Relaxed structures: NiSi

The amount of Zn in strained NiSi was varied, by putting it in place of one Ni atom in cells of 32, 16 and 8 atoms. In each cell the atoms and the lattice normal to the strained plane relaxed.

NiSi (Pmmn), under +0.75% of biaxial strain in the (001) plane, relaxed in PBE (VASP):
{"group": "Pmmn", "origin": 2, "cell": {"a": 3.055, "b": 3.296, "c": 4.7}, "sites": [["Ni", "2a", 0.25, 0.25, 0.3424], ["Si", "2a", 0.25, 0.25, 0.8429]]}

Zn substituting for Ni in NiSi (Pmmn), under +0.75% of biaxial strain in the (001) plane, 6.25% Zn, relaxed in PBE (VASP):
{"group": "Fmm2", "cell": {"a": 12.218, "b": 13.182, "c": 9.458}, "sites": [["Ni", "4a", 0, 0, 0.8252], ["Ni", "8b", 0.25, 0.25, 0.3269], ["Ni", "8c", 0, 0.2492, 0.3308], ["Ni", "8d", 0.2496, 0, 0.3297], ["Ni", "16e", 0.1229, 0.1233, 0.1722], ["Ni", "16e", 0.1239, 0.1252, 0.6713], ["Si", "4a", 0, 0, 0.0647], ["Si", "4a", 0, 0, 0.5796], ["Si", "8b", 0.25, 0.25, 0.0798], ["Si", "8c", 0, 0.2491, 0.0794], ["Si", "8d", 0.2494, 0, 0.5794], ["Si", "16e", 0.125, 0.1252, 0.921], ["Si", "16e", 0.1319, 0.1309, 0.4255], ["Zn", "4a", 0, 0, 0.3186]]}

Zn substituting for Ni in NiSi (Pmmn), under +0.75% of biaxial strain in the (001) plane, 12.5% Zn, relaxed in PBE (VASP):
16
Lattice="6.109 0 0 -3.0545 -3.2956 4.7623 3.0545 -3.2956 -4.7623" pbc="T T T"
Si 3.055 -3.296 -4.122
Si 6.109 -3.296 -3.991
Zn 3.055 -3.296 -1.732
Ni 6.109 -3.296 -1.602
Si 1.471 -5.007 -0.716
Si 4.638 -5.007 -0.716
Si 1.471 -1.584 -0.716
Si 4.638 -1.584 -0.716
Si 0 -3.296 0.763
Si 3.055 -3.296 0.755
Ni 1.507 -4.955 1.638
Ni 4.602 -4.955 1.638
Ni 1.507 -1.637 1.638
Ni 4.602 -1.637 1.638
Ni 3.055 -3.296 3.08
Ni 0 -3.296 3.16

Zn substituting for Ni in NiSi (Pmmn), under +0.75% of biaxial strain in the (001) plane, 25% Zn, relaxed in PBE (VASP):
8
Lattice="3.0545 -3.2956 0 3.0545 3.2956 0 -3.0545 0 4.8353" pbc="T T T"
Si 0 0 0.631
Si 3.055 0 0.802
Ni 1.527 -1.648 1.68
Ni 1.527 1.648 1.68
Zn 0 0 3.026
Ni 3.055 0 3.187
Si 1.527 -1.648 4.167
Si 1.527 1.648 4.167
